Relaxed structures: Hf4C3N

In Hf4C3N, one C atom in 12 (site 2 of 2) was replaced by B, O or P. All runs used one cell of 32 atoms, in which the atoms and the lattice relaxed.

B substituting for C (site 2 of 2) in Hf4C3N (R-3m), 1 in 12, relaxed in PBEsol (VASP):
{"group": "R-3m", "cell": {"a": 6.497, "c": 31.767}, "sites": [["B", "3a", 0, 0, 0], ["C", "6c", 0, 0, 0.2483], ["C", "9e", 0, 0.5, 0], ["C", "18h", 0.0009, 0.5004, 0.248], ["Hf", "6c", 0, 0, 0.124], ["Hf", "6c", 0, 0, 0.3745], ["Hf", "18h", 0.001, 0.5005, 0.1243], ["Hf", "18h", 0.004, 0.502, 0.3753], ["N", "3b", 0, 0, 0.5], ["N", "9d", 0, 0.5, 0.5]]}

O substituting for C (site 2 of 2) in Hf4C3N (R-3m), 1 in 12, relaxed in PBEsol (VASP):
{"group": "R-3m", "cell": {"a": 6.47, "c": 31.663}, "sites": [["C", "6c", 0, 0, 0.2493], ["C", "9e", 0, 0.5, 0], ["C", "18h", 0.0019, 0.501, 0.751], ["Hf", "6c", 0, 0, 0.1242], ["Hf", "6c", 0, 0, 0.3748], ["Hf", "18h", 0.0004, 0.5002, 0.1246], ["Hf", "18h", 0.0061, 0.5031, 0.3758], ["N", "3b", 0, 0, 0.5], ["N", "9d", 0, 0.5, 0.5], ["O", "3a", 0, 0, 0]]}

P substituting for C (site 2 of 2) in Hf4C3N (R-3m), 1 in 12, relaxed in PBEsol (VASP):
{"group": "R-3m", "cell": {"a": 6.538, "c": 31.949}, "sites": [["C", "6c", 0, 0, 0.2531], ["C", "9d", 0, 0.5, 0.5], ["C", "18h", 0.0011, 0.5005, 0.7478], ["Hf", "6c", 0, 0, 0.1252], ["Hf", "6c", 0, 0, 0.3756], ["Hf", "18h", 0.0026, 0.5013, 0.6251], ["Hf", "18h", 0.0154, 0.5077, 0.8773], ["N", "3a", 0, 0, 0], ["N", "9e", 0, 0.5, 0], ["P", "3b", 0, 0, 0.5]]}
